Relaxed structures: Fe2CoPt2Ni

Films of Fe2CoPt2Ni with (110) faces were cut to different thicknesses. Each has the bulk's composition, and bare surfaces. The in-plane lattice was held at the bulk's, and all atoms relaxed.

The (110) surface of Fe2CoPt2Ni (P4mm), 3.7 Å film, spin-polarized, relaxed in r2SCAN:
12
Lattice="10.8196 0 0 0 3.7877 0 0 0 14.8636" pbc="T T F"
Fe 7.081 1.894 6.396
Pt 1.861 0 6.499
Pt 8.854 0 6.482
Fe 10.797 1.894 6.544
Co 3.76 1.894 6.611
Ni 5.515 0 6.667
Ni 5.515 1.894 8.197
Co 3.76 0 8.253
Fe 10.797 0 8.319
Pt 1.861 1.894 8.365
Pt 8.854 1.894 8.382
Fe 7.081 0 8.468

The (110) surface of Fe2CoPt2Ni (P4mm), 3.7 Å film, spin-polarized, relaxed in PBEsol:
12
Lattice="10.7846 0 0 0 3.7273 0 0 0 14.8636" pbc="T T F"
Pt 1.79 0 6.491
Pt 8.934 0 6.472
Fe 10.768 1.864 6.547
Fe 7.103 1.864 6.568
Ni 5.46 0 6.66
Co 3.692 1.864 6.73
Co 3.692 0 8.134
Ni 5.46 1.864 8.203
Fe 7.103 0 8.296
Fe 10.768 0 8.317
Pt 1.79 1.864 8.373
Pt 8.934 1.864 8.392

The (110) surface of Fe2CoPt2Ni (P4mm), 5.6 Å film, spin-polarized, relaxed in r2SCAN:
18
Lattice="10.8196 0 0 0 3.7877 0 0 0 16.7273" pbc="T T F"
Pt 8.956 0 6.441
Fe 0.039 1.894 6.441
Pt 1.88 0 6.464
Co 3.747 1.894 6.585
Fe 7.018 1.894 6.556
Ni 5.403 0 6.729
Fe 0.005 0 8.364
Co 3.692 0 8.364
Fe 7.143 0 8.364
Pt 1.849 1.894 8.364
Ni 5.393 1.894 8.364
Pt 8.981 1.894 8.364
Ni 5.403 0 9.999
Co 3.747 1.894 10.142
Fe 7.018 1.894 10.172
Pt 1.88 0 10.263
Pt 8.956 0 10.286
Fe 0.039 1.894 10.286

The (110) surface of Fe2CoPt2Ni (P4mm), 5.6 Å film, spin-polarized, relaxed in PBEsol:
18
Lattice="10.7846 0 0 0 3.7273 0 0 0 16.7273" pbc="T T F"
Pt 1.87 0 6.476
Pt 8.926 0 6.451
Fe 0.019 1.864 6.479
Co 3.742 1.864 6.618
Fe 7.024 1.864 6.589
Ni 5.379 0 6.738
Fe 0.003 0 8.364
Co 3.685 0 8.364
Fe 7.108 0 8.364
Pt 1.853 1.864 8.364
Ni 5.36 1.864 8.364
Pt 8.955 1.864 8.364
Ni 5.379 0 9.989
Co 3.742 1.864 10.109
Fe 7.024 1.864 10.139
Fe 0.019 1.864 10.248
Pt 1.87 0 10.252
Pt 8.926 0 10.276

The (110) surface of Fe2CoPt2Ni (P4mm), 7.5 Å film, spin-polarized, relaxed in r2SCAN:
24
Lattice="10.8196 0 0 0 3.7877 0 0 0 18.5909" pbc="T T F"
Pt 1.949 0 6.432
Pt 8.887 0 6.414
Fe 0.064 1.894 6.419
Co 3.786 1.894 6.606
Fe 6.977 1.894 6.59
Ni 5.408 0 6.764
Fe 0.005 0 8.243
Pt 1.839 1.894 8.331
Pt 8.995 1.894 8.312
Co 3.701 0 8.359
Fe 7.118 0 8.397
Ni 5.37 1.894 8.436
Ni 5.37 0 10.155
Co 3.701 1.894 10.232
Fe 7.118 1.894 10.194
Pt 1.839 0 10.26
Pt 8.995 0 10.279
Fe 0.005 1.894 10.348
Ni 5.408 1.894 11.827
Co 3.786 0 11.985
Fe 6.977 0 12.001
Fe 0.064 0 12.172
Pt 1.949 1.894 12.159
Pt 8.887 1.894 12.177

The (110) surface of Fe2CoPt2Ni (P4mm), 7.5 Å film, spin-polarized, relaxed in PBEsol:
24
Lattice="10.7846 0 0 0 3.7273 0 0 0 18.5909" pbc="T T F"
Pt 8.879 0 6.446
Pt 1.915 0 6.474
Fe 0.019 1.864 6.488
Co 3.781 1.864 6.693
Fe 6.983 1.864 6.651
Ni 5.397 0 6.8
Fe 0.001 0 8.279
Co 3.685 0 8.336
Pt 1.838 1.864 8.345
Pt 8.964 1.864 8.333
Fe 7.1 0 8.397
Ni 5.362 1.864 8.461
Ni 5.362 0 10.129
Pt 1.838 0 10.246
Fe 7.1 1.864 10.194
Pt 8.964 0 10.258
Fe 0.001 1.864 10.312
Co 3.685 1.864 10.255
Ni 5.397 1.864 11.791
Co 3.781 0 11.898
Fe 6.983 0 11.94
Fe 0.019 0 12.103
Pt 1.915 1.864 12.117
Pt 8.879 1.864 12.145
